Relaxed structures: Pb4SnSe3Te2

Biaxial strain was applied to Pb4SnSe3Te2 in the (001) plane. Positive strain is tensile. The atoms and the rest of the lattice relaxed, so that the only stress is the imposed one.

Pb4SnSe3Te2 (I4mm), unstable to distortion according to a learned potential, relaxed in PBEsol (VASP):
{"group": "I4mm", "cell": {"a": 4.408, "c": 31.018}, "sites": [["Pb", "2a", 0, 0, 0.1969], ["Pb", "2a", 0, 0, 0.4052], ["Pb", "2a", 0, 0, 0.5998], ["Pb", "2a", 0, 0, 0.7965], ["Se", "2a", 0, 0, 0.0978], ["Se", "2a", 0, 0, 0.5022], ["Se", "2a", 0, 0, 0.6976], ["Sn", "2a", 0, 0, 0.0036], ["Te", "2a", 0, 0, 0.2995], ["Te", "2a", 0, 0, 0.901]]}

Pb4SnSe3Te2 (I4mm), -2% biaxial strain in the (001) plane, relaxed in HSE06 (VASP):
{"group": "I4mm", "cell": {"a": 4.363, "c": 31.932}, "sites": [["Pb", "2a", 0, 0, 0.1984], ["Pb", "2a", 0, 0, 0.4105], ["Pb", "2a", 0, 0, 0.6021], ["Pb", "2a", 0, 0, 0.7995], ["Se", "2a", 0, 0, 0.0942], ["Se", "2a", 0, 0, 0.5024], ["Se", "2a", 0, 0, 0.6946], ["Sn", "2a", 0, 0, 0.0064], ["Te", "2a", 0, 0, 0.295], ["Te", "2a", 0, 0, 0.897]]}

Pb4SnSe3Te2 (I4mm), -2% biaxial strain in the (001) plane, relaxed in PBEsol (VASP):
{"group": "I4mm", "cell": {"a": 4.32, "c": 31.104}, "sites": [["Pb", "2a", 0, 0, 0.1971], ["Pb", "2a", 0, 0, 0.4061], ["Pb", "2a", 0, 0, 0.6001], ["Pb", "2a", 0, 0, 0.7961], ["Se", "2a", 0, 0, 0.0974], ["Se", "2a", 0, 0, 0.5023], ["Se", "2a", 0, 0, 0.6976], ["Sn", "2a", 0, 0, 0.0034], ["Te", "2a", 0, 0, 0.2997], ["Te", "2a", 0, 0, 0.9002]]}

Pb4SnSe3Te2 (I4mm), -2% biaxial strain in the (001) plane, relaxed in r2SCAN (VASP):
{"group": "I4mm", "cell": {"a": 4.377, "c": 32.194}, "sites": [["Pb", "2a", 0, 0, 0.198], ["Pb", "2a", 0, 0, 0.4119], ["Pb", "2a", 0, 0, 0.6025], ["Pb", "2a", 0, 0, 0.7999], ["Se", "2a", 0, 0, 0.0938], ["Se", "2a", 0, 0, 0.5029], ["Se", "2a", 0, 0, 0.6938], ["Sn", "2a", 0, 0, 0.0072], ["Te", "2a", 0, 0, 0.2936], ["Te", "2a", 0, 0, 0.8964]]}

Pb4SnSe3Te2 (I4mm), -1% biaxial strain in the (001) plane, relaxed in HSE06 (VASP):
{"group": "I4mm", "cell": {"a": 4.408, "c": 31.645}, "sites": [["Pb", "2a", 0, 0, 0.1984], ["Pb", "2a", 0, 0, 0.4086], ["Pb", "2a", 0, 0, 0.6014], ["Pb", "2a", 0, 0, 0.7989], ["Se", "2a", 0, 0, 0.095], ["Se", "2a", 0, 0, 0.5018], ["Se", "2a", 0, 0, 0.6954], ["Sn", "2a", 0, 0, 0.0056], ["Te", "2a", 0, 0, 0.2966], ["Te", "2a", 0, 0, 0.8983]]}

Pb4SnSe3Te2 (I4mm), -1% biaxial strain in the (001) plane, relaxed in PBEsol (VASP):
{"group": "I4mm", "cell": {"a": 4.364, "c": 31.067}, "sites": [["Pb", "2a", 0, 0, 0.1971], ["Pb", "2a", 0, 0, 0.4057], ["Pb", "2a", 0, 0, 0.6001], ["Pb", "2a", 0, 0, 0.7965], ["Se", "2a", 0, 0, 0.0975], ["Se", "2a", 0, 0, 0.5021], ["Se", "2a", 0, 0, 0.6975], ["Sn", "2a", 0, 0, 0.0036], ["Te", "2a", 0, 0, 0.2994], ["Te", "2a", 0, 0, 0.9005]]}

Pb4SnSe3Te2 (I4mm), -1% biaxial strain in the (001) plane, relaxed in r2SCAN (VASP):
{"group": "I4mm", "cell": {"a": 4.421, "c": 31.728}, "sites": [["Pb", "2a", 0, 0, 0.1983], ["Pb", "2a", 0, 0, 0.409], ["Pb", "2a", 0, 0, 0.6016], ["Pb", "2a", 0, 0, 0.7991], ["Se", "2a", 0, 0, 0.0947], ["Se", "2a", 0, 0, 0.502], ["Se", "2a", 0, 0, 0.6952], ["Sn", "2a", 0, 0, 0.0059], ["Te", "2a", 0, 0, 0.2962], ["Te", "2a", 0, 0, 0.898]]}

Pb4SnSe3Te2 (I4mm), +1% biaxial strain in the (001) plane, relaxed in HSE06 (VASP):
{"group": "I4mm", "cell": {"a": 4.497, "c": 31.439}, "sites": [["Pb", "2a", 0, 0, 0.1981], ["Pb", "2a", 0, 0, 0.4075], ["Pb", "2a", 0, 0, 0.6009], ["Pb", "2a", 0, 0, 0.7986], ["Se", "2a", 0, 0, 0.0957], ["Se", "2a", 0, 0, 0.5016], ["Se", "2a", 0, 0, 0.6957], ["Sn", "2a", 0, 0, 0.0055], ["Te", "2a", 0, 0, 0.2973], ["Te", "2a", 0, 0, 0.8992]]}

Pb4SnSe3Te2 (I4mm), +1% biaxial strain in the (001) plane, relaxed in PBEsol (VASP):
{"group": "I4mm", "cell": {"a": 4.452, "c": 30.977}, "sites": [["Pb", "2a", 0, 0, 0.1967], ["Pb", "2a", 0, 0, 0.4051], ["Pb", "2a", 0, 0, 0.5997], ["Pb", "2a", 0, 0, 0.7965], ["Se", "2a", 0, 0, 0.0979], ["Se", "2a", 0, 0, 0.5022], ["Se", "2a", 0, 0, 0.6976], ["Sn", "2a", 0, 0, 0.0036], ["Te", "2a", 0, 0, 0.2994], ["Te", "2a", 0, 0, 0.9012]]}

Pb4SnSe3Te2 (I4mm), +1% biaxial strain in the (001) plane, relaxed in r2SCAN (VASP):
{"group": "I4mm", "cell": {"a": 4.511, "c": 31.497}, "sites": [["Pb", "2a", 0, 0, 0.198], ["Pb", "2a", 0, 0, 0.4075], ["Pb", "2a", 0, 0, 0.601], ["Pb", "2a", 0, 0, 0.7986], ["Se", "2a", 0, 0, 0.0956], ["Se", "2a", 0, 0, 0.5017], ["Se", "2a", 0, 0, 0.6957], ["Sn", "2a", 0, 0, 0.0056], ["Te", "2a", 0, 0, 0.2971], ["Te", "2a", 0, 0, 0.8993]]}

Pb4SnSe3Te2 (I4mm), +2% biaxial strain in the (001) plane, relaxed in HSE06 (VASP):
{"group": "I4mm", "cell": {"a": 4.541, "c": 31.39}, "sites": [["Pb", "2a", 0, 0, 0.1981], ["Pb", "2a", 0, 0, 0.4074], ["Pb", "2a", 0, 0, 0.6009], ["Pb", "2a", 0, 0, 0.7986], ["Se", "2a", 0, 0, 0.0957], ["Se", "2a", 0, 0, 0.5015], ["Se", "2a", 0, 0, 0.6956], ["Sn", "2a", 0, 0, 0.0056], ["Te", "2a", 0, 0, 0.2973], ["Te", "2a", 0, 0, 0.8993]]}

Pb4SnSe3Te2 (I4mm), +2% biaxial strain in the (001) plane, relaxed in PBEsol (VASP):
{"group": "I4mm", "cell": {"a": 4.497, "c": 30.937}, "sites": [["Pb", "2a", 0, 0, 0.1967], ["Pb", "2a", 0, 0, 0.405], ["Pb", "2a", 0, 0, 0.5997], ["Pb", "2a", 0, 0, 0.7965], ["Se", "2a", 0, 0, 0.098], ["Se", "2a", 0, 0, 0.5022], ["Se", "2a", 0, 0, 0.6976], ["Sn", "2a", 0, 0, 0.0037], ["Te", "2a", 0, 0, 0.2994], ["Te", "2a", 0, 0, 0.9013]]}

Pb4SnSe3Te2 (I4mm), +2% biaxial strain in the (001) plane, relaxed in r2SCAN (VASP):
{"group": "I4mm", "cell": {"a": 4.555, "c": 31.456}, "sites": [["Pb", "2a", 0, 0, 0.1979], ["Pb", "2a", 0, 0, 0.4075], ["Pb", "2a", 0, 0, 0.601], ["Pb", "2a", 0, 0, 0.7986], ["Se", "2a", 0, 0, 0.0957], ["Se", "2a", 0, 0, 0.5016], ["Se", "2a", 0, 0, 0.6956], ["Sn", "2a", 0, 0, 0.0057], ["Te", "2a", 0, 0, 0.2971], ["Te", "2a", 0, 0, 0.8993]]}

Pb4SnSe3Te2 (I4mm), +2% biaxial strain in the (001) plane, other dimensions held, relaxed in HSE06 (VASP):
{"group": "I4mm", "cell": {"a": 4.541, "c": 31.55}, "sites": [["Pb", "2a", 0, 0, 0.1983], ["Pb", "2a", 0, 0, 0.408], ["Pb", "2a", 0, 0, 0.6013], ["Pb", "2a", 0, 0, 0.7992], ["Se", "2a", 0, 0, 0.0952], ["Se", "2a", 0, 0, 0.5013], ["Se", "2a", 0, 0, 0.695], ["Sn", "2a", 0, 0, 0.006], ["Te", "2a", 0, 0, 0.2967], ["Te", "2a", 0, 0, 0.8989]]}

Pb4SnSe3Te2 (I4mm), +2% biaxial strain in the (001) plane, other dimensions held, relaxed in PBEsol (VASP):
{"group": "I4mm", "cell": {"a": 4.497, "c": 31.017}, "sites": [["Pb", "2a", 0, 0, 0.1967], ["Pb", "2a", 0, 0, 0.4052], ["Pb", "2a", 0, 0, 0.5997], ["Pb", "2a", 0, 0, 0.7965], ["Se", "2a", 0, 0, 0.0979], ["Se", "2a", 0, 0, 0.5022], ["Se", "2a", 0, 0, 0.6975], ["Sn", "2a", 0, 0, 0.0038], ["Te", "2a", 0, 0, 0.2993], ["Te", "2a", 0, 0, 0.9012]]}

Pb4SnSe3Te2 (I4mm), +2% biaxial strain in the (001) plane, other dimensions held, relaxed in r2SCAN (VASP):
{"group": "I4mm", "cell": {"a": 4.555, "c": 31.624}, "sites": [["Pb", "2a", 0, 0, 0.1982], ["Pb", "2a", 0, 0, 0.4082], ["Pb", "2a", 0, 0, 0.6014], ["Pb", "2a", 0, 0, 0.7993], ["Se", "2a", 0, 0, 0.0951], ["Se", "2a", 0, 0, 0.5014], ["Se", "2a", 0, 0, 0.6949], ["Sn", "2a", 0, 0, 0.0062], ["Te", "2a", 0, 0, 0.2964], ["Te", "2a", 0, 0, 0.8988]]}
